Relaxed structures: Ni4AgCuSn2

Biaxial strain was applied to Ni4AgCuSn2 in the (100) plane. Positive strain is tensile. Indices refer to the conventional cell of the ordered crystal (P4/mmm). On the cubic axes of the simpler crystal in which Cu and Ag aren't told apart, (100) is of the type {110}. The atoms and the rest of the lattice relaxed, so that the only stress is the imposed one.

Ni4AgCuSn2 (P4/mmm), -1% biaxial strain in the (100) plane, relaxed in PBE (VASP):
{"group": "Pmmm", "cell": {"a": 4.18, "b": 4.262, "c": 6.291}, "sites": [["Ag", "1h", 0.5, 0.5, 0.5], ["Cu", "1a", 0, 0, 0], ["Ni", "2r", 0, 0.5, 0.2364], ["Ni", "2s", 0.5, 0, 0.236], ["Sn", "1c", 0, 0, 0.5], ["Sn", "1f", 0.5, 0.5, 0]]}

Ni4AgCuSn2 (P4/mmm), -2% biaxial strain in the (100) plane, relaxed in PBE (VASP):
{"group": "Pmmm", "cell": {"a": 4.138, "b": 4.302, "c": 6.228}, "sites": [["Ag", "1h", 0.5, 0.5, 0.5], ["Cu", "1a", 0, 0, 0], ["Ni", "2r", 0, 0.5, 0.2369], ["Ni", "2s", 0.5, 0, 0.236], ["Sn", "1c", 0, 0, 0.5], ["Sn", "1f", 0.5, 0.5, 0]]}

Ni4AgCuSn2 (P4/mmm), -3% biaxial strain in the (100) plane, relaxed in PBE (VASP) (doubtful):
{"group": "Pmmm", "cell": {"a": 4.095, "b": 4.343, "c": 6.164}, "sites": [["Ag", "1h", 0.5, 0.5, 0.5], ["Cu", "1a", 0, 0, 0], ["Ni", "2r", 0, 0.5, 0.2375], ["Ni", "2s", 0.5, 0, 0.2359], ["Sn", "1c", 0, 0, 0.5], ["Sn", "1f", 0.5, 0.5, 0]]}

Ni4AgCuSn2 (P4/mmm), -3% biaxial strain in the (100) plane, other dimensions held, relaxed in PBE (VASP):
{"group": "Pmmm", "cell": {"a": 4.095, "b": 4.222, "c": 6.164}, "sites": [["Ag", "1h", 0.5, 0.5, 0.5], ["Cu", "1a", 0, 0, 0], ["Ni", "2r", 0, 0.5, 0.2375], ["Ni", "2s", 0.5, 0, 0.2365], ["Sn", "1c", 0, 0, 0.5], ["Sn", "1f", 0.5, 0.5, 0]]}
